Relaxed structures: Ba2GaTaO6

In Ba2GaTaO6, every Ta atom was replaced by V or Nb. Each began in the structure of Ba2GaTaO6, and the atoms and the lattice relaxed within its symmetry.

Ba2GaTaO6 (Fm-3m), relaxed in mBEEF (VASP):
{"group": "Fm-3m", "cell": {"a": 8.077}, "sites": [["Ba", "8c", 0.25, 0.25, 0.25], ["Ga", "4a", 0, 0, 0], ["O", "24e", 0, 0, 0.253], ["Ta", "4b", 0, 0, 0.5]]}

Ba2GaVO6 (Fm-3m), relaxed in mBEEF (VASP):
{"group": "Fm-3m", "cell": {"a": 7.926}, "sites": [["Ba", "8c", 0.25, 0.25, 0.25], ["Ga", "4a", 0, 0, 0], ["O", "24e", 0, 0, 0.2583], ["V", "4b", 0, 0, 0.5]]}

Ba2GaNbO6 (Fm-3m), relaxed in mBEEF (VASP):
{"group": "Fm-3m", "cell": {"a": 8.078}, "sites": [["Ba", "8c", 0.25, 0.25, 0.25], ["Ga", "4a", 0, 0, 0], ["Nb", "4b", 0, 0, 0.5], ["O", "24e", 0, 0, 0.2529]]}

Ba2GaVO6 (Fm-3m), held on the lattice of Ba2GaTaO6, relaxed in mBEEF (VASP):
{"group": "Fm-3m", "cell": {"a": 8.077}, "sites": [["Ba", "8c", 0.25, 0.25, 0.25], ["Ga", "4a", 0, 0, 0], ["O", "24e", 0, 0, 0.2595], ["V", "4b", 0, 0, 0.5]]}
